Relaxed structures: ScV4Ru5

Films of ScV4Ru5 with (110) faces were cut to different thicknesses. Each has the bulk's composition, and bare surfaces. The in-plane lattice was held at the bulk's, and all atoms relaxed.

ScV4Ru5 (P4/mmm), relaxed in PBEsol:
{"group": "P4/mmm", "cell": {"a": 2.996, "c": 15.206}, "sites": [["Ru", "1d", 0.5, 0.5, 0.5], ["Ru", "2h", 0.5, 0.5, 0.1146], ["Ru", "2h", 0.5, 0.5, 0.3091], ["Sc", "1a", 0, 0, 0], ["V", "2g", 0, 0, 0.2059], ["V", "2g", 0, 0, 0.4023]]}

The (110) surface of ScV4Ru5 (P4/mmm), 4.2 Å film, relaxed in r2SCAN:
20
Lattice="15.2992 0 0 0 4.2616 0 0 0 15.1185" pbc="T T F"
Sc 0 2.131 6.319
V 6.14 2.131 6.519
V 9.159 2.131 6.519
Ru 1.828 0 6.609
Ru 4.752 0 6.638
Ru 10.547 0 6.638
Ru 13.471 0 6.609
V 3.124 2.131 6.574
V 12.175 2.131 6.574
Ru 7.65 0 6.662
V 3.124 0 8.545
V 12.175 0 8.545
Ru 1.828 2.131 8.51
Ru 4.752 2.131 8.48
Ru 7.65 2.131 8.457
Ru 10.547 2.131 8.48
Ru 13.471 2.131 8.51
V 6.14 0 8.6
V 9.159 0 8.6
Sc 0 0 8.799

The (110) surface of ScV4Ru5 (P4/mmm), 4.2 Å film, relaxed in PBEsol:
20
Lattice="15.2054 0 0 0 4.2372 0 0 0 15.1185" pbc="T T F"
Sc 0 2.119 6.325
V 6.108 2.119 6.507
V 9.098 2.119 6.507
Ru 1.804 0 6.617
Ru 4.719 0 6.645
Ru 10.486 0 6.645
Ru 13.401 0 6.617
V 3.11 2.119 6.576
V 12.095 2.119 6.576
Ru 7.603 0 6.667
V 3.11 0 8.543
V 12.095 0 8.543
Ru 1.804 2.119 8.502
Ru 4.719 2.119 8.473
Ru 7.603 2.119 8.451
Ru 10.486 2.119 8.473
Ru 13.401 2.119 8.502
V 6.108 0 8.611
V 9.098 0 8.611
Sc 0 0 8.794

The (110) surface of ScV4Ru5 (P4/mmm), 6.4 Å film, relaxed in r2SCAN:
30
Lattice="15.2992 0 0 0 4.2616 0 0 0 17.237" pbc="T T F"
Sc 0 2.131 6.127
V 3.136 2.131 6.53
V 6.143 2.131 6.466
V 9.156 2.131 6.466
V 12.164 2.131 6.53
Ru 1.854 0 6.577
Ru 13.445 0 6.577
Ru 4.733 0 6.656
Ru 7.65 0 6.663
Ru 10.566 0 6.656
Sc 0 0 8.619
V 3.096 0 8.619
V 6.146 0 8.619
V 9.154 0 8.619
V 12.203 0 8.619
Ru 1.74 2.131 8.619
Ru 4.742 2.131 8.619
Ru 7.65 2.131 8.619
Ru 10.557 2.131 8.619
Ru 13.559 2.131 8.619
Ru 4.733 0 10.581
Ru 7.65 0 10.574
Ru 10.566 0 10.581
Ru 1.854 0 10.66
Ru 13.445 0 10.66
V 3.136 2.131 10.707
V 12.164 2.131 10.707
V 6.143 2.131 10.771
V 9.156 2.131 10.771
Sc 0 2.131 11.11

The (110) surface of ScV4Ru5 (P4/mmm), 6.4 Å film, relaxed in PBEsol:
30
Lattice="15.2054 0 0 0 4.2372 0 0 0 17.237" pbc="T T F"
Sc 0 2.119 6.154
V 6.104 2.119 6.483
V 9.102 2.119 6.483
Ru 1.827 0 6.586
Ru 13.379 0 6.586
V 3.121 2.119 6.557
V 12.084 2.119 6.557
Ru 4.697 0 6.657
Ru 7.603 0 6.662
Ru 10.509 0 6.657
Sc 0 0 8.619
V 3.072 0 8.619
V 6.108 0 8.619
V 9.098 0 8.619
V 12.134 0 8.619
Ru 1.702 2.119 8.619
Ru 4.699 2.119 8.619
Ru 7.603 2.119 8.619
Ru 10.506 2.119 8.619
Ru 13.504 2.119 8.619
Ru 4.697 0 10.58
Ru 7.603 0 10.575
Ru 10.509 0 10.58
Ru 1.827 0 10.651
Ru 13.379 0 10.651
V 3.121 2.119 10.68
V 12.084 2.119 10.68
V 6.104 2.119 10.754
V 9.102 2.119 10.754
Sc 0 2.119 11.083

The (110) surface of ScV4Ru5 (P4/mmm), 8.5 Å film, relaxed in r2SCAN:
40
Lattice="15.2992 0 0 0 4.2616 0 0 0 19.3555" pbc="T T F"
Sc 0 2.131 6.073
V 3.163 2.131 6.485
V 6.156 2.131 6.463
V 9.143 2.131 6.463
V 12.137 2.131 6.485
Ru 1.891 0 6.555
Ru 13.408 0 6.555
Ru 4.771 0 6.668
Ru 7.65 0 6.681
Ru 10.528 0 6.668
Sc 0 0 8.494
V 3.095 0 8.562
V 6.14 0 8.591
V 9.159 0 8.591
V 12.204 0 8.562
Ru 1.749 2.131 8.584
Ru 4.703 2.131 8.622
Ru 7.65 2.131 8.607
Ru 10.596 2.131 8.622
Ru 13.551 2.131 8.584
Ru 4.703 0 10.733
Ru 7.65 0 10.748
Ru 10.596 0 10.733
Ru 1.749 0 10.771
Ru 13.551 0 10.771
V 3.095 2.131 10.794
V 6.14 2.131 10.765
V 9.159 2.131 10.765
V 12.204 2.131 10.794
Sc 0 2.131 10.862
Ru 4.771 2.131 12.687
Ru 7.65 2.131 12.675
Ru 10.528 2.131 12.687
Ru 1.891 2.131 12.801
Ru 13.408 2.131 12.801
V 3.163 0 12.87
V 6.156 0 12.892
V 9.143 0 12.892
V 12.137 0 12.87
Sc 0 0 13.282

The (110) surface of ScV4Ru5 (P4/mmm), 8.5 Å film, relaxed in PBEsol:
40
Lattice="15.2054 0 0 0 4.2372 0 0 0 19.3555" pbc="T T F"
Sc 0 2.119 6.119
V 3.162 2.119 6.53
V 6.12 2.119 6.486
V 9.085 2.119 6.486
V 12.044 2.119 6.53
Ru 1.865 0 6.571
Ru 13.34 0 6.571
Ru 4.732 0 6.672
Ru 7.603 0 6.684
Ru 10.473 0 6.672
Sc 0 0 8.506
V 3.077 0 8.582
V 6.106 0 8.607
V 9.099 0 8.607
V 12.129 0 8.582
Ru 1.715 2.119 8.589
Ru 4.666 2.119 8.626
Ru 7.603 2.119 8.605
Ru 10.54 2.119 8.626
Ru 13.49 2.119 8.589
Ru 4.666 0 10.73
Ru 10.54 0 10.73
V 6.106 2.119 10.748
V 9.099 2.119 10.748
Ru 1.715 0 10.766
Ru 7.603 0 10.751
Ru 13.49 0 10.766
Sc 0 2.119 10.849
V 3.077 2.119 10.774
V 12.129 2.119 10.774
Ru 4.732 2.119 12.684
Ru 7.603 2.119 12.671
Ru 10.473 2.119 12.684
V 3.162 0 12.825
V 12.044 0 12.825
Ru 1.865 2.119 12.784
Ru 13.34 2.119 12.784
V 6.12 0 12.87
V 9.085 0 12.87
Sc 0 0 13.237
